TaTi2MoP4 (Pmm2)

TaTi2MoP4 was derived from TaNb2MoP4 (Pmm2; itself made from MoP by substitution) by replacing Nb by Ti.

We optimised the atoms and lattice with plane-wave r2SCAN in our DFT code, keeping the symmetry. We then ran PBEsol+SOC (VASP) on the result. For comparison we relaxed it with the hybrid HSE06 (our DFT code) and PBEsol (our DFT code).

Computing times, on virtual CPUs of a shared AMD EPYC server
Method | k-points | One run
r2SCAN (our DFT code) | 11×11×3 | 2 min on 1 CPU
PBEsol (our DFT code) | 11×11×3 | 80 s on 1 CPU
PBEsol+SOC (VASP) | 11×11×3 | not given
r2SCAN+D3(BJ)-ATM (our DFT code) | 11×11×3 | 84 s on 1 CPU
HSE06 (our DFT code) | 9×9×3 | 90 s on 6 CPUs
PBEsol+DMFT (w2dynamics) | 10×10×4 | not given
One run is the wall time to compute the 8-atom cell from scratch, at fixed geometry with those k-points, plus any analysis of its bands, orbitals and charges, which differs between methods. DMFT's k-points and times are for primitive cells, which can have fewer atoms, and one run covers its bands and all the iterations of its loop.

r2SCAN tends to overstate a metal's moments. The formation energy's elemental references include orthorhombic P. HSE06 tends to make a metal's bands too wide and its moments too large, so a GGA is often nearer to measurement. The density of states is a broadened average over interpolated bands, and can be 20% or more from the value at the Fermi level itself. The spins were started parallel, and another order may lie lower.

The crystal is orthorhombic (Pmm2). Its primitive cell in extended XYZ format, in Å:
8
Lattice="3.2413 0 0 0 3.3034 0 0 0 11.4432" pbc="T T T"
P 1.621 1.652 10.466
P 1.621 0 7.701
P 1.621 1.652 4.751
P 1.621 0 1.88
Ti 0 0 11.382
Ti 0 1.652 2.843
Mo 0 1.652 8.595
Ta 0 0 5.783

At 0 K, PBEsol finds no imaginary vibration at the zone centre.

Property | r2SCAN | HSE06 | PBEsol | PBEsol+SOC
Formation energy (eV/atom) | −0.997 | −1.037 | −1.007 | n/a
Spin moment per atom (μB) | 0.11 | 0.13 | 0.07 | 0.08
Volume per atom (Å³) | 15.32 | 15.04 | 14.89 | n/a
Bulk modulus (GPa) | n/a | n/a | 178 | n/a
Density of states at E_F (states/eV per atom) | 0.49 | 0.23 | 0.64 | 0.66
Shear modulus (GPa) | n/a | n/a | 109 | n/a
Debye temperature from elasticity (K) | n/a | n/a | 532 | n/a

It has no band gap in r2SCAN. It has none in HSE06 either. Dynamical mean-field theory (PBEsol+DMFT in w2dynamics; U = 3.2 eV and J = 0.53 eV on Mo d; U = 3.7 eV and J = 0.57 eV on Ti d; a static U of 2 eV on P p) describes the paramagnet at 600 K. Such results depend on U and J, and some true Mott insulators stay metals. The paramagnet is a Fermi liquid. It has a mass enhancement of 1.2 and no large unscreened d moment.